AgCrTaO4 (P4322)

The starting structure is that of LiMnNbO4 (P4322), with Mn replaced by Cr, Li replaced by Ag, and Nb replaced by Ta.

Method
VASP relaxed the atoms and the lattice in PBE+U, with PBE PAW potentials (O, Cr_pv, Ag, Ta_pv), a 520 eV cutoff, Gaussian smearing of 0.05 eV, U = 3.7 eV on Cr d and 4×4×3 k-points along the computed cell's own vectors. r2SCAN was run once at that geometry, with no U, from the same starting spins. Its potential for Cr has the 3p shell in the core. The spins are collinear and spin–orbit coupling is left out, so no moment has an orbital part. An atom's moment is the part within a sphere round it, so the atoms' moments needn't add up to the cell's. In a test, such moments on V to Ni lay typically 0.2 to 0.4 μB from measured ordered moments. In a test, a search of spin orders like the one below ended with antiparallel spins for three in four known antiferromagnets, and with parallel ones for seven in eight ferromagnets.

Computing times, on virtual CPUs of a shared server
Method | k-points | Work | Runs | Total CPU time
PBE+U (VASP) | 4×4×3 | 1 cell of 28 atoms, relaxed | 6 | 4.2 h
r2SCAN (VASP) | 4×4×3 | 1 cell of 28 atoms, fixed geometry | 1 | 96 min
A total includes any relaxation, mostly from another method's geometry, and further runs for band edges, spin states, other properties or references, whose cells and meshes can differ.

A machine-learned potential finds that the relaxed structure, once disturbed, distorts and gains about 24 meV per atom or more. The PBE+U formation energy is against the pure elements, each relaxed by the same method but with no U on Cr. It includes the fitted corrections of Wang et al. (2021) that the Materials Project uses: −0.687 eV for each O and −1.999 eV for each Cr. In a test on known compounds, such values lay typically 0.05 eV per atom from measured enthalpies, and over 0.18 in one case of ten. It doesn't show whether the crystal is stable against other compounds.

Structure
The crystal is tetragonal (P4322). Its 28-atom cell in JSON:
{"lattice_angstrom": [[6.6214, 0.0, 0.0], [0.0, 6.6214, 0.0], [0.0, 0.0, 8.7839]], "species": ["O", "O", "O", "O", "O", "O", "O", "O", "O", "O", "O", "O", "O", "O", "O", "O", "Cr", "Cr", "Cr", "Cr", "Ag", "Ag", "Ag", "Ag", "Ta", "Ta", "Ta", "Ta"], "fractional": [[0.9819, 0.2803, 0.7731], [0.9819, 0.7197, 0.7269], [0.2803, 0.9819, 0.4769], [0.2803, 0.0181, 0.0231], [0.7197, 0.9819, 0.5231], [0.7197, 0.0181, 0.9769], [0.0181, 0.2803, 0.2269], [0.0181, 0.7197, 0.2731], [0.2773, 0.5188, 0.5158], [0.2773, 0.4812, 0.9842], [0.5188, 0.2773, 0.7342], [0.5188, 0.7227, 0.7658], [0.4812, 0.2773, 0.2658], [0.4812, 0.7227, 0.2342], [0.7227, 0.4812, 0.0158], [0.7227, 0.5188, 0.4842], [0.5, 0.25, 0.5], [0.5, 0.75, 0.0], [0.25, 0.5, 0.75], [0.75, 0.5, 0.25], [0.0, 0.2284, 0.5], [0.0, 0.7716, 0.0], [0.2284, 0.0, 0.75], [0.7716, 0.0, 0.25], [0.2642, 0.2642, 0.125], [0.2642, 0.7358, 0.375], [0.7358, 0.2642, 0.875], [0.7358, 0.7358, 0.625]]}

Spin moments in μB, in the same order of atoms:
PBE+U: 0.00 0.00 0.00 0.00 0.00 0.00 0.00 0.00 0.01 0.01 −0.01 −0.01 −0.01 −0.01 0.01 0.01 3.72 3.72 −3.72 −3.72 0.00 0.00 0.00 0.00 0.00 0.00 0.00 0.00
r2SCAN: −0.01 −0.01 0.01 0.01 0.01 0.01 −0.01 −0.01 0.01 0.01 −0.01 −0.01 −0.01 −0.01 0.01 0.01 3.69 3.69 −3.69 −3.69 0.00 0.00 0.00 0.00 0.00 0.00 0.00 0.00

Results
Net spin moment of the 28-atom cell: PBE+U gives 0.00 μB, r2SCAN gives 0.00 μB
Formation energy: PBE+U gives −2.192 eV/atom
Volume: PBE+U gives 13.75 Å³ per atom

In PBE+U the state given has antiparallel spins that cancel, and a gap at the computed k-points. Its spins started with sizes of 4 μB on Cr. The crystal was first relaxed from a start with parallel spins, and two other patterns of signs were then tried at that geometry. The lower lay 16 meV per atom of Cr below the first state, so it was relaxed in its turn and is the one given. The first had parallel spins, with a net moment of 16.00 μB for this cell. An order that wasn't tried may lie lower. The relaxation kept the symmetry of the atoms and their starting spins. Any distortions of under 0.02 Å were then averaged out.